Relaxed structures: InGa2Sb3

In InGa2Sb3, one Sb atom in 12 (next to 3 Ga and 1 In) was replaced by S, As or Te. All runs used one cell of 24 atoms, in which the atoms and the lattice relaxed.

S substituting for Sb (next to 3 Ga and 1 In) in InGa2Sb3 (P3m1), 1 in 12, relaxed in PBE (VASP):
{"group": "P3m1", "cell": {"a": 9.005, "c": 10.868}, "sites": [["Ga", "1b", "1/3", "2/3", 0.6468], ["Ga", "1c", "2/3", "1/3", 0.3402], ["Ga", "3d", 0.1611, 0.3221, 0.3332], ["Ga", "3d", 0.3312, 0.1656, 0.6628], ["In", "1a", 0, 0, 0.0145], ["In", "3d", 0.0029, 0.5015, 0.0008], ["S", "1a", 0, 0, 0.2595], ["Sb", "1b", "1/3", "2/3", 0.8975], ["Sb", "1c", "2/3", "1/3", 0.5898], ["Sb", "3d", 0.1638, 0.3277, 0.581], ["Sb", "3d", 0.3311, 0.1655, 0.9104], ["Sb", "3d", 0.5001, 0.0002, 0.2624]]}

As substituting for Sb (next to 3 Ga and 1 In) in InGa2Sb3 (P3m1), 1 in 12, relaxed in PBE (VASP):
{"group": "P3m1", "cell": {"a": 8.948, "c": 10.956}, "sites": [["As", "1a", 0, 0, 0.2633], ["Ga", "1b", "1/3", "2/3", 0.6544], ["Ga", "1c", "2/3", "1/3", 0.3385], ["Ga", "3d", 0.16, 0.32, 0.3341], ["Ga", "3d", 0.3316, 0.1658, 0.662], ["In", "1a", 0, 0, 0.0166], ["In", "3d", 0, 0.5, 0.0019], ["Sb", "1b", "1/3", "2/3", 0.9006], ["Sb", "1c", "2/3", "1/3", 0.5854], ["Sb", "3d", 0.0001, 0.5, 0.2619], ["Sb", "3d", 0.1653, 0.3307, 0.5802], ["Sb", "3d", 0.3292, 0.1646, 0.907]]}

Te substituting for Sb (next to 3 Ga and 1 In) in InGa2Sb3 (P3m1), 1 in 12, relaxed in PBE (VASP):
{"group": "P3m1", "cell": {"a": 9.068, "c": 11.026}, "sites": [["Ga", "1b", "1/3", "2/3", 0.6566], ["Ga", "1c", "2/3", "1/3", 0.3419], ["Ga", "3d", 0.1727, 0.3455, 0.3418], ["Ga", "3d", 0.3339, 0.1669, 0.6598], ["In", "1a", 0, 0, 0.9923], ["In", "3d", 0.0025, 0.5012, 0.0004], ["Sb", "1b", "1/3", "2/3", 0.9019], ["Sb", "1c", "2/3", "1/3", 0.5863], ["Sb", "3d", 0.1659, 0.3318, 0.5858], ["Sb", "3d", 0.3364, 0.1682, 0.9051], ["Sb", "3d", 0.5016, 0.0032, 0.2602], ["Te", "1a", 0, 0, 0.2615]]}
